Computed properties of Co2NiCu (P21/m)

The starting structure is that of Cu (Fm-3m), with 1/2 of the Cu replaced by Co and 1/4 of the Cu replaced by Ni in one ordered arrangement.

How was it computed?
The DFT code relaxed the cell in PBEsol, with the DFT code's soft PAW datasets, plane waves to 420 eV, Gaussian smearing of 0.1 eV. That geometry also served for the hybrid HSE06. A copy was also relaxed with the machine-learned potential PET-OMat-S and r2SCAN.

Computing times, on virtual CPUs of a shared AMD EPYC server
Method | k-points | One run
PBEsol | 8×14×4 | 2 min on 1 CPU
r2SCAN | 8×14×4 | 76 s on 2 CPUs
HSE06 | 7×11×3 | 73 s on 8 CPUs
PET-OMat-S | n/a | under 1 s on 1 CPU
PBEsol+DMFT (w2dynamics) | 14×8×4 | not given
One run is the wall time to compute the 8-atom cell from scratch, at fixed geometry with those k-points, plus any analysis of its bands, orbitals and charges, which differs between methods. DMFT's k-points and times are for primitive cells, which can have fewer atoms, and one run covers its bands and all the iterations of its loop.

HSE06 tends to make a metal's bands too wide and its moments too large, so a GGA is often nearer to measurement. The density of states is a broadened average over interpolated bands, and can be 20% or more from the value at the Fermi level itself. The spins were started parallel, and another order may lie lower. A review of the runs doubts the spin moment per atom, density of states and formation energy from HSE06, as the run may have ended in a false, metastable or unconverged electronic or spin state.

What does the calculation predict?
Property | PBEsol | HSE06 | PET-OMat-S | r2SCAN
Formation energy (eV/atom) | 0.078 | n/a | 0.077 | 0.074
Spin moment per atom (μB) | 0.92 | 1.17 | n/a | 1.08
Volume per atom (Å³) | 10.61 | n/a | 11.05 | 10.89
Bulk modulus (GPa) | 217 | n/a | 183 | n/a
Density of states at E_F (states/eV per atom) | 1.03 | 0.33 | n/a | 0.88
Shear modulus (GPa) | 99 | n/a | 79 | n/a
Debye temperature from elasticity (K) | 490 | n/a | 442 | n/a
Highest phonon at Γ (cm⁻¹) | 301 | n/a | 285 | n/a

It has no band gap in PBEsol, and the states at the Fermi level are mainly Co d and Ni d. It has none in HSE06 either. Dynamical mean-field theory (PBEsol+DMFT in w2dynamics; U = 7.3 eV and J = 0.88 eV on Co d; U = 8.5 eV and J = 0.93 eV on Ni d) describes the paramagnet at 600 K. Such results depend on U and J. The paramagnet is a Fermi liquid. It has a mass enhancement of 2.4 and unscreened d moments of up to 1.0 μB.

What is known of its stability?
At 0 K, PBEsol finds no imaginary vibration at the zone centre. In PBEsol it is unstable against its elements.

Where are the atoms?
The crystal is monoclinic, P21/m (No. 11), with a = 4.290 Å, b = 2.457 Å, c = 8.174 Å, β = 99.9°. Its sites are Co 2e (0.498, 1/4, 0.747), 2e (0.743, 1/4, 0.497); Ni 2e (0.255, 1/4, 0.002); Cu 2e (0.000, 1/4, 0.249).